Ge3Cd3STe5 (Pmmm)

This crystal was modelled from Pb3Sn3STe5 (Pmmm; itself made from PbSnTe2 by substitution) by replacing Sn by Cd, then replacing Pb by Ge.

PBE: plane-wave DFT, gave the structure
MACE-MPA-0: machine-learned potential, relaxed for itself

Computing times, on virtual CPUs of a shared Intel Xeon (Granite Rapids) server
Method | k-points | One run
PBE | 7×5×2 | 2.1 min on 1 CPU
r2SCAN | 7×5×2 | 2 min on 1 CPU
MACE-MPA-0 | n/a | under 1 s on 1 CPU
One run is the wall time to compute the 12-atom cell from scratch, at fixed geometry with those k-points, plus any analysis of its bands, orbitals and charges, which differs between methods.

A machine-learned potential finds that this structure, once disturbed, distorts and gains at least 33 meV per atom. The density of states is a broadened average over interpolated bands, and can be 20% or more from the value at the Fermi level itself. The orbitals' densities at the program's own Fermi level add up to more than the PBE density of states. Two such values in three are over 10% too low, and some by half. In a related crystal, the density of states within 0.4 eV of E_F still moved on a denser k-mesh. The formation energy's elemental references include the S8 molecule.

The crystal is orthorhombic, Pmmm (No. 47), with a = 4.213 Å, b = 5.946 Å, c = 12.728 Å. Its sites are S 1g (0, 1/2, 1/2); Cd 1f (1/2, 1/2, 0), 2t (1/2, 1/2, 0.3539); Te 2r (0, 1/2, 0.1747), 1b (1/2, 0, 0), 2s (1/2, 0, 0.3352); Ge 2q (0, 0, 0.1672), 1c (0, 0, 1/2).

Formation energy (eV/atom): PBE gives −0.192, MACE-MPA-0 gives −0.206
Volume per atom (Å³): PBE gives 26.57, MACE-MPA-0 gives 26.86
Density of states within 0.4 eV of E_F (states/eV per atom): PBE gives 0.14

It has no band gap in PBE.

At 0 K, MACE-MPA-0 finds it unstable, with imaginary vibration at the zone centre (down to 160i cm⁻¹).